Relaxed structures: Sc2F3Br3

In a sheet of Sc2F3Br3, one Br atom in 12 was replaced by Se or Te. All runs used one cell of 32 atoms, in which the atoms and the in-plane lattice relaxed.

A sheet of Sc2F3Br3, relaxed in PBE:
32
Lattice="12.4552 0 0 -6.2276 10.7865 0 0 0 15.5866" pbc="T T F"
Br 2.065 0 6.486
Br 8.293 0 6.486
Br -1.033 1.789 6.486
Br 5.195 1.789 6.486
Br 2.081 3.605 6.486
Br 8.309 3.605 6.486
Br -1.049 5.393 6.486
Br 5.179 5.393 6.486
Br -4.146 7.182 6.486
Br 2.081 7.182 6.486
Br -1.033 8.998 6.486
Br 5.195 8.998 6.486
Sc 3.114 1.798 8.138
Sc 9.341 1.798 8.138
Sc 0 3.596 8.138
Sc 6.228 3.596 8.138
Sc 0 7.191 8.138
Sc 6.228 7.191 8.138
Sc -3.114 8.989 8.138
Sc 3.114 8.989 8.138
F 3.461 0 9.115
F 9.689 0 9.115
F 1.383 2.396 9.115
F 7.611 2.396 9.115
F -1.731 2.997 9.115
F 4.497 2.997 9.115
F 0.347 5.393 9.115
F 6.575 5.393 9.115
F -1.731 7.789 9.115
F 4.497 7.789 9.115
F -4.844 8.391 9.115
F 1.383 8.391 9.115

Se substituting for Br in a sheet of Sc2F3Br3, 1 in 12, spin-polarized, relaxed in PBE:
32
Lattice="12.4521 0.0527 0 -6.1805 10.7049 0 0 0 15.5866" pbc="T T F"
Se -1.075 1.862 6.395
Br 5.248 5.411 6.419
Br -4.134 7.16 6.419
Br -1.038 8.918 6.419
Br 1.99 0.087 6.508
Br 5.2 1.809 6.465
Br 8.382 3.589 6.468
Br -1.028 5.293 6.468
Br 2.105 7.159 6.465
Br 5.201 9.078 6.508
Br 2.146 3.664 6.595
Br 2.025 10.731 6.595
Sc 6.272 3.605 8.108
Sc 0.014 7.128 8.108
Sc 6.259 7.194 8.096
Sc -3.089 8.934 8.096
Sc 3.158 1.824 8.166
Sc 9.399 1.797 8.204
Sc 0.016 3.516 8.204
Sc 3.113 8.935 8.166
F 7.629 2.457 9.127
F 4.558 3.015 9.119
F 0.33 5.379 9.127
F 6.614 5.408 9.073
F -1.719 7.734 9.073
F 4.524 7.724 9.089
F -4.81 8.331 9.078
F 1.381 8.318 9.119
F -2.68 10.702 9.089
F 1.409 2.329 9.164
F -1.69 2.928 9.23
F 3.55 10.702 9.164

Te substituting for Br in a sheet of Sc2F3Br3, 1 in 12, spin-polarized, relaxed in PBE:
32
Lattice="12.5002 0.0583 0 -6.1996 10.738 0 0 0 15.5866" pbc="T T F"
Te -1.047 1.814 6.106
Br 5.268 5.443 6.45
Br -1.047 8.956 6.45
Br 2.029 0.08 6.512
Br 5.219 1.828 6.48
Br 8.383 3.621 6.478
Br -1.027 5.347 6.478
Br -4.148 7.185 6.455
Br 2.108 7.19 6.48
Br 5.217 9.08 6.512
Br 2.198 3.704 6.617
Br 1.994 10.745 6.617
Sc 6.289 3.625 8.128
Sc 0.017 7.163 8.128
Sc 6.287 7.221 8.127
Sc -3.097 8.962 8.127
Sc 3.176 1.831 8.178
Sc 9.411 1.797 8.173
Sc 0.039 3.544 8.173
Sc 3.127 8.961 8.178
F 1.413 2.336 9.146
F 7.654 2.465 9.124
F -1.675 2.901 9.148
F 4.576 3.018 9.138
F 0.339 5.401 9.124
F 6.634 5.429 9.098
F -1.719 7.765 9.098
F 4.547 7.763 9.109
F 1.399 8.343 9.138
F -4.828 8.363 9.102
F -2.696 10.74 9.109
F 3.571 10.741 9.146
